Relaxed structures: Bi2Sb2S3Te3

Biaxial strain was applied to Bi2Sb2S3Te3 in the (001) plane. Positive strain is tensile. Indices refer to the conventional cell of the ordered crystal (Cm). On the hexagonal axes of the simpler crystal in which S and Sb aren't told apart, (001) is of the type {0001}. The atoms and the rest of the lattice relaxed, so that the only stress is the imposed one.

Bi2Sb2S3Te3 (started in R3m), relaxed in LDA (CP2K):
{"group": "Cm", "cell": {"a": 7.14, "b": 4.12, "c": 19.004, "beta": 97.15}, "sites": [["Bi", "2a", 0.2997, 0.5, 0.3982], ["Bi", "2a", 0.3063, 0, 0.9186], ["S", "2a", 0.003, 0, 0.0095], ["S", "2a", 0.1084, 0, 0.3237], ["S", "2a", 0.4968, 0, 0.4896], ["Sb", "2a", 0.1925, 0, 0.5784], ["Sb", "2a", 0.1992, 0.5, 0.0987], ["Te", "2a", 0.1073, 0.5, 0.8213], ["Te", "2a", 0.3903, 0.5, 0.6712], ["Te", "2a", 0.3964, 0, 0.1907]]}

Bi2Sb2S3Te3 (R3m), +1% biaxial strain in the (001) plane, relaxed in PBE+D3(BJ) (VASP):
{"group": "Cm", "cell": {"a": 7.233, "b": 4.178, "c": 18.974, "beta": 97.28}, "sites": [["Bi", "2a", 0.3001, 0.5, 0.3992], ["Bi", "2a", 0.306, 0, 0.9175], ["S", "2a", 0.0026, 0, 0.0082], ["S", "2a", 0.1092, 0, 0.3262], ["S", "2a", 0.4973, 0, 0.4911], ["Sb", "2a", 0.193, 0, 0.5796], ["Sb", "2a", 0.1986, 0.5, 0.0971], ["Te", "2a", 0.1067, 0.5, 0.8196], ["Te", "2a", 0.3907, 0.5, 0.6724], ["Te", "2a", 0.3959, 0, 0.1891]]}

Bi2Sb2S3Te3 (R3m), +1% biaxial strain in the (001) plane, relaxed in LDA (CP2K):
{"group": "Cm", "cell": {"a": 7.207, "b": 4.164, "c": 18.799, "beta": 97.34}, "sites": [["Bi", "2a", 0.1938, 0.5, 0.0813], ["Bi", "2a", 0.2002, 0, 0.602], ["S", "2a", 0.0032, 0.5, 0.5107], ["S", "2a", 0.3916, 0.5, 0.6762], ["S", "2a", 0.4971, 0.5, 0.9906], ["Sb", "2a", 0.3008, 0, 0.901], ["Sb", "2a", 0.3073, 0.5, 0.4217], ["Te", "2a", 0.1034, 0.5, 0.8089], ["Te", "2a", 0.1095, 0, 0.3288], ["Te", "2a", 0.393, 0, 0.1788]]}

Bi2Sb2S3Te3 (R3m), +2% biaxial strain in the (001) plane, relaxed in PBE+D3(BJ) (VASP):
{"group": "Cm", "cell": {"a": 7.305, "b": 4.219, "c": 18.762, "beta": 97.44}, "sites": [["Bi", "2a", 0.1941, 0.5, 0.0823], ["Bi", "2a", 0.1999, 0, 0.601], ["S", "2a", 0.0027, 0.5, 0.5092], ["S", "2a", 0.3907, 0.5, 0.6737], ["S", "2a", 0.4975, 0.5, 0.9918], ["Sb", "2a", 0.3014, 0, 0.9027], ["Sb", "2a", 0.307, 0.5, 0.4206], ["Te", "2a", 0.1041, 0.5, 0.8106], ["Te", "2a", 0.1093, 0, 0.3277], ["Te", "2a", 0.3934, 0, 0.1804]]}

Bi2Sb2S3Te3 (R3m), +2% biaxial strain in the (001) plane, relaxed in LDA (CP2K):
{"group": "Cm", "cell": {"a": 7.279, "b": 4.205, "c": 18.583, "beta": 97.49}, "sites": [["Bi", "2a", 0.2996, 0.5, 0.3977], ["Bi", "2a", 0.3063, 0, 0.9188], ["S", "2a", 0.003, 0, 0.0094], ["S", "2a", 0.1084, 0, 0.3238], ["S", "2a", 0.4967, 0, 0.489], ["Sb", "2a", 0.1925, 0, 0.5781], ["Sb", "2a", 0.1993, 0.5, 0.0993], ["Te", "2a", 0.1071, 0.5, 0.8211], ["Te", "2a", 0.3904, 0.5, 0.6713], ["Te", "2a", 0.3967, 0, 0.1915]]}

Bi2Sb2S3Te3 (R3m), +3% biaxial strain in the (001) plane, relaxed in PBE+D3(BJ) (VASP):
{"group": "Cm", "cell": {"a": 7.376, "b": 4.26, "c": 18.547, "beta": 97.6}, "sites": [["Bi", "2a", 0.1941, 0.5, 0.0823], ["Bi", "2a", 0.1999, 0, 0.6012], ["S", "2a", 0.0027, 0.5, 0.5094], ["S", "2a", 0.3906, 0.5, 0.6735], ["S", "2a", 0.4974, 0.5, 0.9918], ["Sb", "2a", 0.3014, 0, 0.9024], ["Sb", "2a", 0.3071, 0.5, 0.4208], ["Te", "2a", 0.104, 0.5, 0.8103], ["Te", "2a", 0.1093, 0, 0.3278], ["Te", "2a", 0.3934, 0, 0.1805]]}

Bi2Sb2S3Te3 (R3m), +3% biaxial strain in the (001) plane, relaxed in LDA (CP2K):
{"group": "Cm", "cell": {"a": 7.35, "b": 4.246, "c": 18.372, "beta": 97.65}, "sites": [["Bi", "2a", 0.1937, 0.5, 0.0811], ["Bi", "2a", 0.2005, 0, 0.6025], ["S", "2a", 0.0034, 0.5, 0.5113], ["S", "2a", 0.3915, 0.5, 0.6762], ["S", "2a", 0.497, 0.5, 0.9906], ["Sb", "2a", 0.3006, 0, 0.9004], ["Sb", "2a", 0.3076, 0.5, 0.422], ["Te", "2a", 0.1032, 0.5, 0.8081], ["Te", "2a", 0.1096, 0, 0.3288], ["Te", "2a", 0.3929, 0, 0.179]]}

Bi2Sb2S3Te3 (R3m), +3% biaxial strain in the (001) plane, other dimensions held, relaxed in PBE+D3(BJ) (VASP):
{"group": "Cm", "cell": {"a": 7.376, "b": 4.26, "c": 19.182, "beta": 97.4}, "sites": [["Bi", "2a", 0.1939, 0.5, 0.0816], ["Bi", "2a", 0.1994, 0, 0.599], ["S", "2a", 0.0025, 0.5, 0.5082], ["S", "2a", 0.3895, 0.5, 0.6691], ["S", "2a", 0.4977, 0.5, 0.9924], ["Sb", "2a", 0.302, 0, 0.9052], ["Sb", "2a", 0.3073, 0.5, 0.4215], ["Te", "2a", 0.1053, 0.5, 0.8153], ["Te", "2a", 0.1101, 0, 0.3308], ["Te", "2a", 0.3925, 0, 0.1769]]}

Bi2Sb2S3Te3 (R3m), +3% biaxial strain in the (001) plane, other dimensions held, relaxed in LDA (CP2K):
{"group": "Cm", "cell": {"a": 7.35, "b": 4.246, "c": 19.005, "beta": 97.41}, "sites": [["Bi", "2a", 0.1932, 0.5, 0.0795], ["Bi", "2a", 0.1999, 0, 0.6012], ["S", "2a", 0.0033, 0.5, 0.511], ["S", "2a", 0.3903, 0.5, 0.6727], ["S", "2a", 0.497, 0.5, 0.9903], ["Sb", "2a", 0.3013, 0, 0.9022], ["Sb", "2a", 0.308, 0.5, 0.4237], ["Te", "2a", 0.1046, 0.5, 0.8121], ["Te", "2a", 0.1109, 0, 0.3328], ["Te", "2a", 0.3915, 0, 0.1745]]}
